Relaxed structures: CdZnTe2

The amount of In in strained CdZnTe2 was varied, by putting it in place of one Zn atom in cells of 32 and 16 atoms. In each cell the atoms and the lattice normal to the strained plane relaxed.

CdZnTe2 (P-4m2), under -2% of biaxial strain in the (001) plane, relaxed in PBE (VASP):
{"group": "P-4m2", "cell": {"a": 4.419, "c": 6.592}, "sites": [["Cd", "1d", 0, 0, 0.5], ["Te", "2g", 0, 0.5, 0.7698], ["Zn", "1b", 0.5, 0.5, 0]]}

In substituting for Zn in CdZnTe2 (P-4m2), under -2% of biaxial strain in the (001) plane, 12.5% In, spin-polarized, relaxed in PBE (VASP):
{"group": "I-42m", "cell": {"a": 12.499, "c": 13.411}, "sites": [["Cd", "16j", 0.0011, 0.2543, 0.7537], ["In", "2b", 0, 0, 0.5], ["Te", "8i", 0.1231, 0.1231, 0.8843], ["Te", "8i", 0.1368, 0.1368, 0.3739], ["Te", "16j", 0.1234, 0.374, 0.6134], ["Zn", "2a", 0, 0, 0], ["Zn", "4c", 0, 0.5, 0], ["Zn", "8i", 0.2459, 0.2459, 0.0002]]}

In substituting for Zn in CdZnTe2 (P-4m2), under -2% of biaxial strain in the (001) plane, 25% In, relaxed in PBE (VASP):
{"group": "I-4m2", "cell": {"a": 8.838, "c": 13.658}, "sites": [["Cd", "8h", 0.2448, 0.2552, 0.75], ["In", "2a", 0, 0, 0], ["Te", "8i", 0, 0.2498, 0.6142], ["Te", "8i", 0, 0.2658, 0.1228], ["Zn", "2b", 0, 0, 0.5], ["Zn", "4f", 0, 0.5, 0.503]]}
